Na2PbGeSe4 (Cm)

The starting structure is a calculated one from the Alexandria database (agm002347479).

We optimised the atoms and lattice with plane-wave HSE06 in our DFT code, keeping the symmetry. For comparison we relaxed it with r2SCAN (our DFT code), r2SCAN+rVV10+SOC (our DFT code) and the machine-learned potential SevenNet-l3i5.

Computing times, on virtual CPUs of a shared Intel Xeon server
Method | k-points | One run
HSE06 (our DFT code) | 3×3×3 | 4.6 min on 1 CPU
r2SCAN (our DFT code) | 5×5×5 | 2.3 min on 2 CPUs
HLE17 (VASP) | 5×5×5 | not given
r2SCAN+rVV10+SOC (our DFT code) | 5×5×5 | 2.4 min on 4 CPUs
LC-ωPBE (VASP) | 3×3×3 | not given
SevenNet-l3i5 | n/a | under 1 s on 1 CPU
One run is the wall time to compute the 8-atom cell from scratch, at fixed geometry with those k-points, plus any analysis of its bands, orbitals and charges, which differs between methods. Semilocal runs correct the energies, forces and stresses of HSE06 (our DFT code) for a coarse k-mesh, and a single run's time leaves them out.

The HSE06 k-mesh is coarse, which can put its gap about 0.05 eV off.

data_Na2PbGeSe4
_symmetry_space_group_name_H-M 'Cm'
_symmetry_Int_Tables_number 8
_cell_length_a 7.608
_cell_length_b 10.377
_cell_length_c 6.265
_cell_angle_alpha 90
_cell_angle_beta 123.8
_cell_angle_gamma 90
loop_
_atom_site_label
_atom_site_fract_x
_atom_site_fract_y
_atom_site_fract_z
Na1 0.0012 0.2286 0.998
Ge1 0.2805 0 0.5443
Se1 0.6386 0 0.9117
Se2 0.2792 0 0.1681
Se3 0.0959 0.187 0.5306
Pb1 0.7519 0 0.4486

Ge has 4 Se at 2.35 to 2.40 Å; Pb has 4 Se at 2.97 to 3.06 Å.

Property | HSE06 | r2SCAN | r2SCAN+rVV10+SOC | SevenNet-l3i5
Band gap (eV) | 2.21 | 1.76 | 1.20 | n/a
Formation energy (eV/atom) | −0.767 | −0.823 | −0.792 | −0.696
Volume per atom (Å³) | 25.69 | 25.54 | 24.84 | 26.71
Harmonic-mean electron mass (m_e) | n/a | 0.375 | n/a | n/a
Harmonic-mean hole mass (m_e) | n/a | 0.76 | n/a | n/a
Highest TO phonon at Γ (cm⁻¹) | 279 | 272 | n/a | 256

In HSE06 the gap is indirect. LC-ωPBE typically makes a semiconductor's gap 4.5 eV too wide. The hybrid LC-ωPBE in the program VASP disagrees on the band gap, giving 6.85 eV.

At 0 K, HSE06 finds no imaginary vibration at the zone centre, though SevenNet-l3i5 finds almost no stiffness against one strain.